Computed properties of MgPtPdSi (F-43m)

This crystal was modelled from MgPtPdAl (F-43m) by replacing Al by Si.

How was it computed?
Our DFT code relaxed the cell in r2SCAN, with our DFT code's soft PAW datasets, plane waves to 500 eV, Gaussian smearing of 0.1 eV. A copy was also relaxed with the hybrid HSE06 (our DFT code).

Computing times, on virtual CPUs of a shared Intel Xeon server
Method | k-points | One run
r2SCAN (our DFT code) | 11×11×11 | 48 s on 1 CPU
SCAN+rVV10 (VASP) | 11×11×11 | not given
r2SCAN+SOC (our DFT code) | 11×11×11 | 68 s on 1 CPU
HSE06 (our DFT code) | 9×9×9 | 49 s on 4 CPUs
HSEsol (our DFT code) | 9×9×9 | 46 s on 4 CPUs
One run is the wall time to compute the 4-atom cell from scratch, at fixed geometry with those k-points, plus any analysis of its bands, orbitals and charges, which differs between methods.

A machine-learned potential finds that this structure, once disturbed, distorts and gains at least 67 meV per atom. The plasma energy is the unscreened one, from the bands' slopes on the Fermi surface, which was sampled on a fine grid of its own, and not on the k-mesh. It is not the plasmon's energy, which is shifted by transitions between bands. Among metals that have been measured, Drude fits to optical data mostly come within 10% of such values for simple and noble metals. They are up to about 40% lower for transition metals and their compounds, and lower still for strongly correlated ones. Spin-orbit coupling can matter with Pt: in tests on metals with 5d elements, it lowered the plasma energy by 5% typically and 17% at most. The product ρλ of resistivity and mean free path follows from the Fermi surface alone, which was sampled on a fine grid of its own, and not on the k-mesh. It assumes one mean free path λ for all electrons, and gives neither ρ nor λ by itself. The smaller it is, the less resistivity a thin film's or wire's surfaces add. As a guide to real films it is rough: among metals that have been measured, fits to resistivity against thickness match it for some, and are larger for most, at times tenfold. Spin-orbit coupling can matter with Pt: in tests on W and Pt, it raised ρλ by 10 to 25%. HSE06 tends to make a metal's bands too wide and its moments too large, so a GGA is often nearer to measurement.

What does the calculation predict?
Method | Formation energy (eV/atom) | Volume per atom (Å³) | Drude plasma energy (mean over directions), in eV | Resistivity times mean free path, ρλ (mean over directions), in 10⁻¹⁶ Ω m²
r2SCAN | −0.636 | 14.42 | 7.36 | 8.28
HSE06 | −0.751 | 14.42 | n/a | n/a

It has no band gap in r2SCAN. It has none in HSE06 or HSEsol either.

What is known of its stability?
At 0 K, PBEsol in our DFT code finds no imaginary vibration at the zone centre, though the machine-learned potential SevenNet-l3i5 finds it unstable against strain.

Where are the atoms?
{"space_group": "F-43m (No. 216)", "abc_angstrom": [6.133, 6.133, 6.133], "angles": [90, 90, 90], "sites": [["Mg", "4a", 0, 0, 0], ["Si", "4b", 0, 0, 0.5], ["Pd", "4c", 0.25, 0.25, 0.25], ["Pt", "4d", 0.25, 0.25, 0.75]]}